Relaxed structures: Y2Sc3N5

In Y2Sc3N5, every Sc atom was replaced by Al or Ga. Each began in the structure of Y2Sc3N5, and the atoms and the lattice relaxed within its symmetry.

Y2Sc3N5 (Immm), relaxed in PBEsol (VASP):
{"group": "Immm", "cell": {"a": 3.274, "b": 4.65, "c": 16.398}, "sites": [["N", "2b", 0, 0.5, 0.5], ["N", "4j", 0, 0.5, 0.0993], ["N", "4j", 0, 0.5, 0.2929], ["Sc", "2c", 0, 0, 0.5], ["Sc", "4i", 0, 0, 0.2989], ["Y", "4i", 0, 0, 0.1019]]}

Y2Al3N5 (Immm), unstable to distortion according to a learned potential, relaxed in PBEsol (VASP):
{"group": "Immm", "cell": {"a": 3.09, "b": 4.588, "c": 15.546}, "sites": [["Al", "2c", 0, 0, 0.5], ["Al", "4i", 0, 0, 0.2993], ["N", "2b", 0, 0.5, 0.5], ["N", "4j", 0, 0.5, 0.0971], ["N", "4j", 0, 0.5, 0.2821], ["Y", "4i", 0, 0, 0.1063]]}

Y2Al3N5 (Immm), unstable to distortion according to a learned potential, relaxed in PBE (CP2K):
{"group": "Immm", "cell": {"a": 3.118, "b": 4.647, "c": 15.714}, "sites": [["Al", "2c", 0, 0, 0.5], ["Al", "4i", 0, 0, 0.2985], ["N", "2b", 0, 0.5, 0.5], ["N", "4j", 0, 0.5, 0.0969], ["N", "4j", 0, 0.5, 0.2817], ["Y", "4i", 0, 0, 0.1059]]}

Y2Ga3N5 (Immm), unstable to distortion according to a learned potential, relaxed in PBE (CP2K):
{"group": "Immm", "cell": {"a": 3.213, "b": 4.729, "c": 15.973}, "sites": [["Ga", "2c", 0, 0, 0.5], ["Ga", "4i", 0, 0, 0.2982], ["N", "2b", 0, 0.5, 0.5], ["N", "4j", 0, 0.5, 0.0977], ["N", "4j", 0, 0.5, 0.2849], ["Y", "4i", 0, 0, 0.1052]]}

Y2Al3N5 (Immm), held on the lattice of Y2Sc3N5, relaxed in PBEsol (VASP):
{"group": "Immm", "cell": {"a": 3.274, "b": 4.65, "c": 16.398}, "sites": [["Al", "2c", 0, 0, 0.5], ["Al", "4i", 0, 0, 0.2937], ["N", "2b", 0, 0.5, 0.5], ["N", "4j", 0, 0.5, 0.0954], ["N", "4j", 0, 0.5, 0.2833], ["Y", "4i", 0, 0, 0.1031]]}

Y2Al3N5 (Immm), held on the lattice of Y2Sc3N5, relaxed in PBE (CP2K):
{"group": "Immm", "cell": {"a": 3.31, "b": 4.705, "c": 16.584}, "sites": [["Al", "2c", 0, 0, 0.5], ["Al", "4i", 0, 0, 0.2926], ["N", "2b", 0, 0.5, 0.5], ["N", "4j", 0, 0.5, 0.0946], ["N", "4j", 0, 0.5, 0.2828], ["Y", "4i", 0, 0, 0.1024]]}
